Relaxed structures: Pt5Ga3

In Pt5Ga3, one Ga atom in 12 (next to 2 Ga and 10 Pt) was replaced by Si or Zn. All runs used one cell of 32 atoms, in which the atoms and the lattice relaxed.

Si substituting for Ga (next to 2 Ga and 10 Pt) in Pt5Ga3 (Cmmm), 1 in 12, relaxed in r2SCAN (VASP):
32
Lattice="0 0 7.9353 7.5597 -0.0105 3.9677 -0.0111 7.9984 3.9677" pbc="T T T"
Pt 1.424 0.197 1.976
Ga 0.036 2.347 1.976
Ga 7.523 0.021 3.965
Pt 5.675 1.873 4.03
Pt 2.071 2.122 4.021
Pt -0.003 3.945 4.006
Pt 1.594 0.178 5.944
Ga 3.839 1.555 5.944
Ga 0.042 2.279 5.944
Pt 5.355 3.905 5.944
Pt 2.347 4.365 5.944
Ga 0.007 5.717 5.944
Si 3.995 6.17 5.944
Pt 3.71 7.881 7.651
Ga 7.523 0.021 7.923
Pt 5.675 1.873 7.858
Pt 2.071 2.122 7.867
Pt -0.003 3.945 7.882
Pt 5.565 5.876 7.926
Ga 3.814 3.968 7.958
Pt 1.675 6.126 8.005
Ga 3.768 1.787 9.912
Pt 5.401 3.824 9.912
Pt 2.228 4.117 9.912
Ga 3.657 6.408 9.912
Pt 5.896 7.8 9.912
Pt 1.675 6.126 11.818
Ga 3.814 3.968 11.865
Pt 5.565 5.876 11.897
Pt 3.71 7.881 12.172
Ga 7.51 5.648 13.879
Pt 6.055 7.893 13.879

Si substituting for Ga (next to 2 Ga and 10 Pt) in Pt5Ga3 (Cmmm), 1 in 12, relaxed in PBEsol (VASP):
32
Lattice="0 0 7.9228 7.5056 -0.0078 3.9614 -0.0083 7.9192 3.9614" pbc="T T T"
Pt 1.448 0.124 1.973
Ga 0.012 2.287 1.973
Pt 5.614 1.898 4.017
Pt 2.006 2.061 4.021
Pt 1.617 0.109 5.935
Ga 3.8 1.58 5.935
Ga 0.04 2.25 5.935
Pt 5.305 3.922 5.935
Pt 2.287 4.235 5.935
Ga 0.004 5.666 5.935
Si 3.901 6.119 5.935
Pt 3.702 7.823 7.656
Pt 2.006 2.061 7.848
Ga 7.491 0.019 7.919
Pt 5.614 1.898 7.852
Pt 7.498 3.908 7.95
Pt 5.556 5.861 7.917
Ga 3.766 3.947 7.951
Pt 1.736 6.017 7.987
Ga 3.748 1.78 9.896
Pt 5.363 3.843 9.896
Pt 2.166 4.002 9.896
Ga 3.684 6.314 9.896
Pt 5.876 7.787 9.896
Ga 3.766 3.947 11.841
Pt 7.498 3.908 11.843
Pt 1.736 6.017 11.805
Ga 7.491 0.019 11.873
Pt 5.556 5.861 11.875
Pt 3.702 7.823 12.136
Ga 7.468 5.619 13.857
Pt 6.007 7.864 13.857

Zn substituting for Ga (next to 2 Ga and 10 Pt) in Pt5Ga3 (Cmmm), 1 in 12, relaxed in r2SCAN (VASP):
{"group": "Fmm2", "cell": {"a": 7.911, "b": 14.912, "c": 16.126}, "sites": [["Ga", "4a", 0, 0, 0.3924], ["Ga", "4a", 0, 0, 0.6079], ["Ga", "4a", 0, 0, 0.8952], ["Ga", "8b", 0.25, 0.25, 0.4998], ["Ga", "8c", 0, 0.2489, 0.1433], ["Ga", "8c", 0, 0.2497, 0.8576], ["Ga", "8d", 0.2477, 0, 0.2465], ["Pt", "8b", 0.25, 0.25, 0.2517], ["Pt", "8c", 0, 0.1034, 0.7493], ["Pt", "8c", 0, 0.1052, 0.2511], ["Pt", "8c", 0, 0.1441, 0.001], ["Pt", "8c", 0, 0.1471, 0.4974], ["Pt", "8d", 0.2443, 0, 0.5012], ["Pt", "16e", 0.2467, 0.1234, 0.8749], ["Pt", "16e", 0.2481, 0.1272, 0.6245], ["Zn", "4a", 0, 0, 0.1088]]}

Zn substituting for Ga (next to 2 Ga and 10 Pt) in Pt5Ga3 (Cmmm), 1 in 12, relaxed in PBEsol (VASP):
{"group": "Fmm2", "cell": {"a": 7.875, "b": 14.846, "c": 16.027}, "sites": [["Ga", "4a", 0, 0, 0.3918], ["Ga", "4a", 0, 0, 0.6085], ["Ga", "4a", 0, 0, 0.8937], ["Ga", "8b", 0.25, 0.25, 0.4997], ["Ga", "8c", 0, 0.2495, 0.1425], ["Ga", "8c", 0, 0.2496, 0.8585], ["Ga", "8d", 0.2471, 0, 0.2467], ["Pt", "8b", 0.25, 0.25, 0.2516], ["Pt", "8c", 0, 0.1043, 0.7495], ["Pt", "8c", 0, 0.1067, 0.2508], ["Pt", "8c", 0, 0.143, 0.0008], ["Pt", "8c", 0, 0.1456, 0.498], ["Pt", "8d", 0.2457, 0, 0.5011], ["Pt", "16e", 0.2476, 0.1235, 0.8749], ["Pt", "16e", 0.2485, 0.127, 0.6246], ["Zn", "4a", 0, 0, 0.1095]]}
